Relaxed structures: ScInN2

One point defect at a time was put into ScInN2: Sc vacancy; In-on-Sc antisite; Li interstitial. The perfect cell has 32 atoms. Its lattice was held, and the atoms relaxed.

A neutral Sc vacancy in ScInN2 (Pmn21), 32-atom cell, spin-polarized, relaxed in r2SCAN:
31
Lattice="4.9333 6.9401 0 4.9333 -6.9401 0 -4.9333 0 -7.0036" pbc="T T T"
Sc 2.489 -2.576 -5.274
In -2.463 0.874 -5.276
N 1.178 2.664 -5.253
N 1.256 -0.887 -5.242
In 2.436 0.919 -5.195
Sc 2.48 4.306 -5.209
N 1.285 6.018 -5.241
N 1.343 -4.28 -5.021
N 3.654 -2.64 -3.533
In -0.005 -0.897 -3.497
In 4.928 -0.897 -3.507
N -1.196 0.894 -3.511
N 3.738 0.894 -3.493
Sc -0.029 2.621 -3.538
Sc 4.904 2.621 -3.466
N 3.654 4.3 -3.47
N 1.343 2.661 -1.982
Sc 2.48 -2.634 -1.794
N 1.285 -0.922 -1.763
N 6.19 -0.887 -1.761
In 7.369 0.919 -1.809
N 6.112 2.664 -1.75
In 2.47 0.874 -1.727
Sc 2.489 4.364 -1.73
N 3.521 -2.45 0
In 4.957 -0.884 0
N 8.486 0.639 0
N 3.745 0.918 0
Sc 4.95 2.618 0
N 3.679 4.268 0
In 4.997 5.994 0

A neutral Sc vacancy in ScInN2 (Pmn21), 32-atom cell, spin-polarized, relaxed in PBEsol:
31
Lattice="4.9101 6.9052 0 4.9101 -6.9052 0 -4.9101 0 -6.9775" pbc="T T T"
Sc 2.479 -2.567 -5.252
In -2.457 0.882 -5.25
N 1.247 -0.885 -5.228
In 2.43 0.913 -5.189
N 1.171 2.652 -5.236
Sc 2.469 4.28 -5.191
N 1.284 5.986 -5.222
N 1.336 -4.247 -4.987
N 3.634 -2.629 -3.521
In -0.002 -0.896 -3.484
In 4.909 -0.896 -3.493
N -1.188 0.889 -3.492
N 3.723 0.889 -3.485
Sc -0.026 2.61 -3.529
N 3.634 4.276 -3.457
Sc 4.884 2.61 -3.449
N 1.336 2.658 -1.99
Sc 2.469 -2.625 -1.787
N 1.284 -0.919 -1.756
In 7.341 0.913 -1.788
N 6.157 -0.885 -1.75
In 2.453 0.882 -1.727
N 6.081 2.652 -1.742
Sc 2.479 4.338 -1.725
N 3.491 -2.445 0
In 4.918 -0.887 0
N 8.462 0.647 0
N 3.722 0.918 0
Sc 4.931 2.606 0
N 3.659 4.235 0
In 4.97 5.963 0

A neutral In-on-Sc antisite in ScInN2 (Pmn21), 32-atom cell, relaxed in r2SCAN:
32
Lattice="4.9333 6.9401 0 4.9333 -6.9401 0 -4.9333 0 -7.0036" pbc="T T T"
Sc 2.485 -2.612 -5.255
N 1.265 -0.911 -5.253
N 1.189 2.663 -5.251
N 1.272 6.031 -5.251
N 1.224 -4.278 -5.209
In -2.462 0.89 -5.25
In 2.452 0.893 -5.244
Sc 2.474 4.321 -5.243
N 3.657 -2.667 -3.505
In -0.005 -0.904 -3.501
In 4.928 -0.904 -3.503
N -1.192 0.902 -3.497
N 3.741 0.902 -3.507
Sc 0.006 2.615 -3.51
Sc 4.939 2.615 -3.494
N 3.657 4.274 -3.498
Sc 2.474 -2.619 -1.761
N 1.272 -0.909 -1.753
N 6.198 -0.911 -1.751
In 2.471 0.89 -1.754
In 7.385 0.893 -1.759
N 1.224 2.662 -1.795
N 6.122 2.663 -1.752
Sc 2.485 4.328 -1.748
In 4.941 -4.31 0
N 3.618 -2.594 0
In 4.928 -0.875 0
N 3.734 0.923 0
N 8.638 0.864 0
Sc 4.948 2.624 0
N 3.66 4.272 0
In 4.936 6.034 0

A neutral In-on-Sc antisite in ScInN2 (Pmn21), 32-atom cell, relaxed in PBEsol:
32
Lattice="4.9101 6.9052 0 4.9101 -6.9052 0 -4.9101 0 -6.9775" pbc="T T T"
N 1.216 -4.252 -5.186
Sc 2.476 -2.602 -5.236
N 1.261 -0.91 -5.233
In -2.449 0.89 -5.229
In 2.44 0.891 -5.224
N 1.178 2.654 -5.232
Sc 2.463 4.296 -5.222
N 1.27 5.999 -5.231
N 3.635 -2.659 -3.493
In -0.004 -0.905 -3.487
In 4.907 -0.905 -3.49
N -1.182 0.898 -3.483
N 3.728 0.898 -3.494
Sc 0.006 2.604 -3.499
Sc 4.916 2.604 -3.479
N 3.635 4.246 -3.485
Sc 2.463 -2.609 -1.756
In 7.35 0.891 -1.754
N 1.216 2.654 -1.791
N 1.27 -0.906 -1.746
N 6.171 -0.91 -1.744
In 2.461 0.89 -1.748
N 6.088 2.654 -1.746
Sc 2.476 4.304 -1.742
In 4.917 -4.284 0
N 3.592 -2.579 0
In 4.905 -0.871 0
N 3.719 0.924 0
N 8.598 0.858 0
Sc 4.927 2.615 0
N 3.638 4.245 0
In 4.915 5.998 0

A neutral Li interstitial in ScInN2 (Pmn21), 32-atom cell, relaxed in r2SCAN:
33
Lattice="4.9333 6.9401 0 4.9333 -6.9401 0 -4.9333 0 -7.0036" pbc="T T T"
N -1.312 -2.64 -6.997
In 0 -0.902 -7.003
N -1.309 4.238 -6.995
N 3.805 0.915 -6.923
N 1.112 -4.37 -5.253
Sc 2.445 -2.683 -5.253
N 1.269 -0.961 -5.253
Li 4.943 0.824 -5.253
In -2.345 0.897 -5.253
In 2.353 0.893 -5.253
N 1.176 2.704 -5.253
Sc 2.445 4.37 -5.253
N 1.213 6.114 -5.253
N 3.805 0.915 -3.582
N 3.625 -2.702 -3.51
In 0 -0.902 -3.503
N -1.161 0.914 -3.464
Sc 0.019 2.628 -3.502
N 3.621 4.3 -3.508
In 4.931 -0.979 -3.414
Sc 4.934 2.694 -3.441
Sc 2.478 -2.619 -1.75
N 1.308 -0.899 -1.786
In 2.493 0.912 -1.79
N 1.199 2.68 -1.771
Sc 2.478 4.321 -1.752
N 6.241 -0.899 -1.716
In 7.426 0.912 -1.711
N 6.132 2.68 -1.731
Sc 4.934 -4.246 -0.061
In 4.931 5.961 -0.088
N 3.772 0.914 -0.038
Sc 4.952 2.628 0

A neutral Li interstitial in ScInN2 (Pmn21), 32-atom cell, relaxed in PBEsol:
33
Lattice="4.9101 6.9052 0 4.9101 -6.9052 0 -4.9101 0 -6.9775" pbc="T T T"
N -1.312 -2.631 -6.971
In 0 -0.903 -6.977
N -1.309 4.211 -6.967
N 3.79 0.913 -6.9
N 1.101 -4.344 -5.233
Sc 2.432 -2.678 -5.233
N 1.267 -0.96 -5.233
Li 4.92 0.817 -5.233
In -2.331 0.897 -5.233
In 2.341 0.891 -5.233
N 1.166 2.696 -5.233
Sc 2.433 4.345 -5.233
N 1.212 6.079 -5.233
N 3.79 0.913 -3.567
N 3.602 -2.694 -3.499
In 0 -0.903 -3.49
Sc 0.02 2.62 -3.489
N 3.598 4.274 -3.495
In 4.91 -0.981 -3.401
N -1.151 0.911 -3.45
Sc 4.91 2.686 -3.428
N 1.307 -0.895 -1.78
In 2.483 0.914 -1.784
N 1.188 2.672 -1.765
Sc 2.467 -2.609 -1.744
N 6.217 -0.895 -1.709
In 7.393 0.914 -1.704
N 6.098 2.672 -1.724
Sc 2.467 4.296 -1.745
Sc 4.91 -4.22 -0.061
In 4.91 5.925 -0.088
N 3.759 0.911 -0.039
Sc 4.93 2.62 0
